Relaxed structures: B2Al4AsSb5

Shear strain was applied to B2Al4AsSb5 between [0001] and [1-100]. The strain is the decrease of the right angle between them, in hundredths of a radian. Indices refer to the conventional cell of the ordered crystal (P3m1). Only the atoms relaxed in the strained cells.

B2Al4AsSb5 (P3m1), relaxed in vdW-DF3-opt1 (Quantum ESPRESSO):
{"group": "P3m1", "cell": {"a": 4.082, "c": 20.359}, "sites": [["Al", "1a", 0, 0, 0.503], ["Al", "1a", 0, 0, 0.9913], ["Al", "1b", "1/3", "2/3", 0.1734], ["Al", "1b", "1/3", "2/3", 0.6623], ["As", "1b", "1/3", "2/3", 0.5417], ["B", "1c", "2/3", "1/3", 0.3375], ["B", "1c", "2/3", "1/3", 0.8263], ["Sb", "1a", 0, 0, 0.3714], ["Sb", "1a", 0, 0, 0.8601], ["Sb", "1b", "1/3", "2/3", 0.0436], ["Sb", "1c", "2/3", "1/3", 0.2254], ["Sb", "1c", "2/3", "1/3", 0.7141]]}

B2Al4AsSb5 (P3m1), relaxed in TPSS (VASP):
{"group": "P3m1", "cell": {"a": 4.11, "c": 20.466}, "sites": [["Al", "1a", 0, 0, 0.503], ["Al", "1a", 0, 0, 0.9913], ["Al", "1b", "1/3", "2/3", 0.1734], ["Al", "1b", "1/3", "2/3", 0.6623], ["As", "1b", "1/3", "2/3", 0.5417], ["B", "1c", "2/3", "1/3", 0.3378], ["B", "1c", "2/3", "1/3", 0.8265], ["Sb", "1a", 0, 0, 0.3713], ["Sb", "1a", 0, 0, 0.86], ["Sb", "1b", "1/3", "2/3", 0.0435], ["Sb", "1c", "2/3", "1/3", 0.2252], ["Sb", "1c", "2/3", "1/3", 0.714]]}

B2Al4AsSb5 (P3m1), +2.25% shear strain between [0001] and [1-100], relaxed in r2SCAN (our DFT code):
{"group": "Cm", "cell": {"a": 7.086, "b": 4.091, "c": 20.374, "beta": 91.29}, "sites": [["Al", "2a", 0.001, 0, 0.9919], ["Al", "2a", 0.1625, 0.5, 0.1734], ["Al", "2a", 0.1652, 0.5, 0.6624], ["Al", "2a", 0.4994, 0.5, 0.5032], ["As", "2a", 0.1675, 0.5, 0.5418], ["B", "2a", 0.3327, 0, 0.3371], ["B", "2a", 0.3349, 0, 0.8261], ["Sb", "2a", 0.002, 0, 0.8606], ["Sb", "2a", 0.17, 0.5, 0.0435], ["Sb", "2a", 0.3313, 0, 0.2247], ["Sb", "2a", 0.3339, 0, 0.7137], ["Sb", "2a", 0.4998, 0.5, 0.3716]]}

B2Al4AsSb5 (P3m1), +2.25% shear strain between [0001] and [1-100], relaxed in PBEsol (our DFT code):
{"group": "Cm", "cell": {"a": 7.046, "b": 4.068, "c": 20.334, "beta": 91.29}, "sites": [["Al", "2a", 0.0017, 0, 0.991], ["Al", "2a", 0.1615, 0.5, 0.1733], ["Al", "2a", 0.1638, 0.5, 0.6622], ["Al", "2a", 0.4998, 0.5, 0.5026], ["As", "2a", 0.168, 0.5, 0.5416], ["B", "2a", 0.3325, 0, 0.3378], ["B", "2a", 0.3354, 0, 0.8266], ["Sb", "2a", 0.0001, 0, 0.3711], ["Sb", "2a", 0.003, 0, 0.8598], ["Sb", "2a", 0.171, 0.5, 0.0437], ["Sb", "2a", 0.3306, 0, 0.2258], ["Sb", "2a", 0.3328, 0, 0.7146]]}

B2Al4AsSb5 (P3m1), +2.25% shear strain between [0001] and [1-100], relaxed in BLYP (VASP):
{"group": "Cm", "cell": {"a": 7.284, "b": 4.205, "c": 20.774, "beta": 91.29}, "sites": [["Al", "2a", 0.0003, 0, 0.9925], ["Al", "2a", 0.1629, 0.5, 0.1737], ["Al", "2a", 0.165, 0.5, 0.6631], ["Al", "2a", 0.4993, 0.5, 0.5033], ["As", "2a", 0.167, 0.5, 0.5422], ["B", "2a", 0.3337, 0, 0.3366], ["B", "2a", 0.3353, 0, 0.8259], ["Sb", "2a", 0.0005, 0, 0.3713], ["Sb", "2a", 0.002, 0, 0.8608], ["Sb", "2a", 0.169, 0.5, 0.0431], ["Sb", "2a", 0.3315, 0, 0.224], ["Sb", "2a", 0.3335, 0, 0.7135]]}

B2Al4AsSb5 (P3m1), +2.25% shear strain between [0001] and [1-100], relaxed in TPSS (VASP):
{"group": "Cm", "cell": {"a": 7.119, "b": 4.11, "c": 20.469, "beta": 91.29}, "sites": [["Al", "2a", 0.0016, 0, 0.9914], ["Al", "2a", 0.1614, 0.5, 0.1734], ["Al", "2a", 0.1645, 0.5, 0.6623], ["Al", "2a", 0.4996, 0.5, 0.503], ["As", "2a", 0.1677, 0.5, 0.5417], ["B", "2a", 0.3324, 0, 0.3377], ["B", "2a", 0.3354, 0, 0.8265], ["Sb", "2a", 0.0029, 0, 0.8601], ["Sb", "2a", 0.1708, 0.5, 0.0435], ["Sb", "2a", 0.3305, 0, 0.2252], ["Sb", "2a", 0.3334, 0, 0.714], ["Sb", "2a", 0.4998, 0.5, 0.3713]]}

B2Al4AsSb5 (P3m1), +4.5% shear strain between [0001] and [1-100], relaxed in r2SCAN (our DFT code):
{"group": "Cm", "cell": {"a": 7.087, "b": 4.091, "c": 20.378, "beta": 92.58}, "sites": [["Al", "2a", 0.0019, 0, 0.992], ["Al", "2a", 0.1579, 0.5, 0.1733], ["Al", "2a", 0.1632, 0.5, 0.6623], ["Al", "2a", 0.4989, 0.5, 0.5032], ["As", "2a", 0.1683, 0.5, 0.5418], ["B", "2a", 0.3325, 0, 0.337], ["B", "2a", 0.3372, 0, 0.8261], ["Sb", "2a", 0.0001, 0, 0.3716], ["Sb", "2a", 0.0047, 0, 0.8607], ["Sb", "2a", 0.1731, 0.5, 0.0436], ["Sb", "2a", 0.3285, 0, 0.2246], ["Sb", "2a", 0.3338, 0, 0.7137]]}

B2Al4AsSb5 (P3m1), +4.5% shear strain between [0001] and [1-100], relaxed in PBEsol (our DFT code):
{"group": "Cm", "cell": {"a": 7.047, "b": 4.068, "c": 20.338, "beta": 92.58}, "sites": [["Al", "2a", 0.0043, 0, 0.991], ["Al", "2a", 0.1547, 0.5, 0.1731], ["Al", "2a", 0.1618, 0.5, 0.6622], ["Al", "2a", 0.4994, 0.5, 0.5026], ["As", "2a", 0.1691, 0.5, 0.5417], ["B", "2a", 0.3311, 0, 0.3377], ["B", "2a", 0.3381, 0, 0.8266], ["Sb", "2a", 0.0065, 0, 0.8599], ["Sb", "2a", 0.176, 0.5, 0.0439], ["Sb", "2a", 0.3261, 0, 0.2257], ["Sb", "2a", 0.3331, 0, 0.7146], ["Sb", "2a", 0.4996, 0.5, 0.3711]]}

B2Al4AsSb5 (P3m1), +4.5% shear strain between [0001] and [1-100], relaxed in BLYP (VASP):
{"group": "Cm", "cell": {"a": 7.285, "b": 4.205, "c": 20.778, "beta": 92.58}, "sites": [["Al", "2a", 0.0004, 0, 0.9926], ["Al", "2a", 0.1593, 0.5, 0.1736], ["Al", "2a", 0.1633, 0.5, 0.663], ["Al", "2a", 0.4986, 0.5, 0.5033], ["As", "2a", 0.1674, 0.5, 0.5422], ["B", "2a", 0.3342, 0, 0.3365], ["B", "2a", 0.3374, 0, 0.826], ["Sb", "2a", 0.001, 0, 0.3713], ["Sb", "2a", 0.0041, 0, 0.8609], ["Sb", "2a", 0.1711, 0.5, 0.0432], ["Sb", "2a", 0.3297, 0, 0.224], ["Sb", "2a", 0.3336, 0, 0.7135]]}

B2Al4AsSb5 (P3m1), +4.5% shear strain between [0001] and [1-100], relaxed in TPSS (VASP):
{"group": "Cm", "cell": {"a": 7.121, "b": 4.11, "c": 20.473, "beta": 92.58}, "sites": [["Al", "2a", 0.0035, 0, 0.9914], ["Al", "2a", 0.1557, 0.5, 0.1732], ["Al", "2a", 0.1623, 0.5, 0.6622], ["Al", "2a", 0.4993, 0.5, 0.503], ["As", "2a", 0.1688, 0.5, 0.5417], ["B", "2a", 0.3316, 0, 0.3377], ["B", "2a", 0.3378, 0, 0.8265], ["Sb", "2a", 0.0059, 0, 0.8602], ["Sb", "2a", 0.1751, 0.5, 0.0437], ["Sb", "2a", 0.3269, 0, 0.2251], ["Sb", "2a", 0.3334, 0, 0.714], ["Sb", "2a", 0.4998, 0.5, 0.3713]]}

B2Al4AsSb5 (P3m1), +6.75% shear strain between [0001] and [1-100], relaxed in r2SCAN (our DFT code):
{"group": "Cm", "cell": {"a": 7.089, "b": 4.091, "c": 20.384, "beta": 93.87}, "sites": [["Al", "2a", 0.0031, 0, 0.9921], ["Al", "2a", 0.1528, 0.5, 0.1731], ["Al", "2a", 0.1612, 0.5, 0.6622], ["Al", "2a", 0.4984, 0.5, 0.5032], ["As", "2a", 0.1692, 0.5, 0.5418], ["B", "2a", 0.3321, 0, 0.337], ["B", "2a", 0.3395, 0, 0.8261], ["Sb", "2a", 0.0003, 0, 0.3716], ["Sb", "2a", 0.0076, 0, 0.8608], ["Sb", "2a", 0.1765, 0.5, 0.0438], ["Sb", "2a", 0.3254, 0, 0.2245], ["Sb", "2a", 0.3339, 0, 0.7137]]}

B2Al4AsSb5 (P3m1), +6.75% shear strain between [0001] and [1-100], relaxed in PBEsol (our DFT code):
{"group": "Cm", "cell": {"a": 7.049, "b": 4.068, "c": 20.344, "beta": 93.87}, "sites": [["Al", "2a", 0.0068, 0, 0.9912], ["Al", "2a", 0.1481, 0.5, 0.1728], ["Al", "2a", 0.1596, 0.5, 0.6621], ["Al", "2a", 0.4991, 0.5, 0.5026], ["As", "2a", 0.1704, 0.5, 0.5417], ["B", "2a", 0.3299, 0, 0.3376], ["B", "2a", 0.3408, 0, 0.8266], ["Sb", "2a", 0.0101, 0, 0.86], ["Sb", "2a", 0.181, 0.5, 0.0442], ["Sb", "2a", 0.3218, 0, 0.2255], ["Sb", "2a", 0.3331, 0, 0.7146], ["Sb", "2a", 0.4993, 0.5, 0.371]]}

B2Al4AsSb5 (P3m1), +6.75% shear strain between [0001] and [1-100], relaxed in BLYP (VASP):
{"group": "Cm", "cell": {"a": 7.288, "b": 4.205, "c": 20.785, "beta": 93.87}, "sites": [["Al", "2a", 0.0007, 0, 0.9926], ["Al", "2a", 0.1554, 0.5, 0.1735], ["Al", "2a", 0.1617, 0.5, 0.663], ["Al", "2a", 0.4978, 0.5, 0.5033], ["As", "2a", 0.1676, 0.5, 0.5422], ["B", "2a", 0.3345, 0, 0.3365], ["B", "2a", 0.3397, 0, 0.8259], ["Sb", "2a", 0.0014, 0, 0.3713], ["Sb", "2a", 0.0063, 0, 0.861], ["Sb", "2a", 0.1734, 0.5, 0.0433], ["Sb", "2a", 0.3276, 0, 0.2239], ["Sb", "2a", 0.3337, 0, 0.7135]]}

B2Al4AsSb5 (P3m1), +6.75% shear strain between [0001] and [1-100], relaxed in vdW-DF3-opt1 (Quantum ESPRESSO):
{"group": "Cm", "cell": {"a": 7.074, "b": 4.082, "c": 20.37, "beta": 93.87}, "sites": [["Al", "2a", 0.0058, 0, 0.9914], ["Al", "2a", 0.149, 0.5, 0.1729], ["Al", "2a", 0.16, 0.5, 0.6621], ["Al", "2a", 0.4984, 0.5, 0.5029], ["As", "2a", 0.1695, 0.5, 0.5418], ["B", "2a", 0.3307, 0, 0.3374], ["B", "2a", 0.3411, 0, 0.8264], ["Sb", "2a", 0.01, 0, 0.8603], ["Sb", "2a", 0.1798, 0.5, 0.0441], ["Sb", "2a", 0.3225, 0, 0.2252], ["Sb", "2a", 0.3335, 0, 0.7141], ["Sb", "2a", 0.4997, 0.5, 0.3713]]}

B2Al4AsSb5 (P3m1), +6.75% shear strain between [0001] and [1-100], relaxed in TPSS (VASP):
{"group": "Cm", "cell": {"a": 7.123, "b": 4.11, "c": 20.48, "beta": 93.87}, "sites": [["Al", "2a", 0.0058, 0, 0.9915], ["Al", "2a", 0.1495, 0.5, 0.173], ["Al", "2a", 0.1605, 0.5, 0.6621], ["Al", "2a", 0.4989, 0.5, 0.5029], ["As", "2a", 0.1698, 0.5, 0.5418], ["B", "2a", 0.3305, 0, 0.3376], ["B", "2a", 0.3404, 0, 0.8266], ["Sb", "2a", 0.0091, 0, 0.8603], ["Sb", "2a", 0.1796, 0.5, 0.044], ["Sb", "2a", 0.3228, 0, 0.225], ["Sb", "2a", 0.3337, 0, 0.714], ["Sb", "2a", 0.4994, 0.5, 0.3713]]}
